Crystal record: Cs3RbFeO3 (P-1)

The starting structure is that of Cs4FeO3 (P-1), with the Cs on one of its sites replaced by Rb.

Method
VASP relaxed the atoms and the lattice in PBE+U, with PBE PAW potentials (O, Fe_pv, Rb_sv, Cs_sv), a 520 eV cutoff, Gaussian smearing of 0.05 eV, U = 5.3 eV on Fe d and 4×4×3 k-points along the computed cell's own vectors. r2SCAN was run once at that geometry, with no U, from the same starting spins. The spins are collinear and spin–orbit coupling is left out, so no moment has an orbital part. An atom's moment is the part within a sphere round it, so the atoms' moments needn't add up to the cell's. In a test, such moments on V to Ni lay typically 0.2 to 0.4 μB from measured ordered moments. In a test, a search of spin orders like the one below ended with antiparallel spins for three in four known antiferromagnets, and with parallel ones for seven in eight ferromagnets.

Computing times, on virtual CPUs of a shared Intel Xeon server
Method | k-points | Work | Runs | Total CPU time
PBE+U (VASP) | 4×4×3 | 1 cell of 16 atoms, relaxed | 5 | 3 h
r2SCAN (VASP) | 4×4×3 | 1 cell of 16 atoms, fixed geometry | 1 | 88 min
A total includes any relaxation, mostly from another method's geometry, and further runs for band edges, spin states, other properties or references, whose cells and meshes can differ.

The PBE+U formation energy is against the pure elements, each relaxed by the same method but with no U on Fe. It includes the fitted corrections of Wang et al. (2021) that the Materials Project uses: −0.687 eV for each O and −2.256 eV for each Fe. In a test on known compounds, such values lay typically 0.05 eV per atom from measured enthalpies, and over 0.18 in one case of ten. It doesn't show whether the crystal is stable against other compounds.

Structure
The crystal is triclinic (P-1). Its 16-atom cell in POSCAR format:
Cs3RbFeO3
1.0
7.1122 -0.0029 0.0314
3.1161 6.3903 0.0266
3.2392 0.2749 9.5604
O Fe Rb Cs
6 2 2 6
Direct
0.8685 0.9728 0.3361
0.1315 0.0272 0.6639
0.5289 0.8444 0.8156
0.4711 0.1556 0.1844
0.2525 0.5597 0.8322
0.7475 0.4403 0.1678
0.3037 0.8074 0.7716
0.6963 0.1926 0.2284
0.7866 0.7858 0.995
0.2134 0.2142 0.005
0.9619 0.7566 0.6096
0.0381 0.2434 0.3904
0.7305 0.3441 0.8574
0.2695 0.6559 0.1426
0.5677 0.7776 0.3781
0.4323 0.2224 0.6219

Spin moments in μB, in the same order of atoms:
PBE+U: 0.07 0.07 0.08 0.08 0.08 0.08 3.66 3.66 0.00 0.00 0.00 0.00 0.00 0.00 0.00 0.00
r2SCAN: 0.14 0.14 0.15 0.15 0.15 0.15 3.50 3.50 0.00 0.00 0.00 0.00 −0.01 −0.01 −0.01 −0.01

Results
Property | Method and value
Net spin moment of the 16-atom cell | PBE+U gives 8.00 μB, r2SCAN gives 8.00 μB
Formation energy | PBE+U gives −1.407 eV/atom
Volume | PBE+U gives 27.12 Å³ per atom

In PBE+U the state given has parallel spins, and a gap at the computed k-points. Its spins started with sizes of 5 μB on Fe. The crystal was first relaxed from a start with parallel spins, and one other pattern of signs was then tried at that geometry. The first state is the one given. The other had antiparallel spins that cancel, and lay within 1 meV per atom of Fe of it, above or below. So small a difference leaves the true order open. The relaxation kept the symmetry of the atoms and their starting spins. Any distortions of under 0.02 Å were then averaged out.